Relaxed structures: Si5C

The amount of O in Si5C was varied, by putting it in place of one C atom in cells of 36 and 24 atoms. In each cell the atoms and the lattice relaxed.

O substituting for C in Si5C (P-6m2), 16.7% O, relaxed in PBEsol (VASP):
36
Lattice="-5.342 3.0388 -0.0111 -0.0394 -6.1457 -0.0111 0.0543 0.0313 17.881" pbc="T T T"
Si -3.601 -2.08 1.137
Si -0.026 -2.058 1.148
Si -1.798 1.001 1.36
Si -1.821 -1.125 2.168
Si -5.338 -1.042 2.156
Si -3.652 2.045 2.168
Si -1.873 -1.446 4.499
Si -5.023 -0.86 4.483
Si -3.956 2.16 4.499
C -3.61 -2.139 5.047
C -0.081 -2.036 5.058
O -0.939 -4.626 5.278
Si -2.314 0.704 5.488
Si -3.626 -2.059 6.983
Si -0.021 -2.089 6.994
Si -1.775 -0.645 7.644
Si -3.213 1.845 7.644
Si -0.433 -4.333 7.747
Si -3.487 -4.109 9.975
Si -5.312 -1.027 10.006
Si -1.727 -0.945 9.986
Si -3.496 -2.032 10.953
Si -5.275 1.048 10.953
Si -1.727 -5.08 11.057
C -3.528 -2.051 12.891
C -5.306 1.03 12.891
C -1.776 -5.108 12.952
Si -3.537 -4.093 13.444
Si -5.326 -1.035 13.434
Si -1.738 -0.996 13.455
Si -0.019 -4.094 15.804
Si -1.755 -0.979 15.811
Si -3.492 2.029 15.811
Si -3.541 -2.042 16.701
Si 0.037 -2.025 16.712
Si -1.731 1.04 16.863

O substituting for C in Si5C (P-6m2), 25% O, relaxed in PBEsol (VASP):
24
Lattice="1.8274 3.1427 0.0036 -3.6353 -0.0113 -0.0039 0.0378 0.0181 35.5524" pbc="T T T"
Si -1.879 1.019 1.316
Si -0.066 2.065 2.215
Si -0.078 2.059 4.597
O -1.582 1.193 4.943
Si -1.759 1.084 6.695
Si 0.057 2.133 7.545
Si 0.013 2.102 9.917
Si -1.801 1.055 10.847
C -1.8 1.056 12.772
Si 0.023 2.109 13.306
Si 0.016 2.105 15.663
Si -1.8 1.057 16.561
Si -1.803 1.055 18.906
Si 0.011 2.103 19.809
Si 0.012 2.104 22.164
C -1.813 1.051 22.695
Si -1.815 1.05 24.616
Si -0.001 2.097 25.555
Si -0.007 2.095 27.884
Si -1.823 1.046 28.817
C -1.828 1.044 30.738
Si -0.006 2.096 31.272
Si -0.017 2.09 33.628
Si -1.833 1.042 34.524
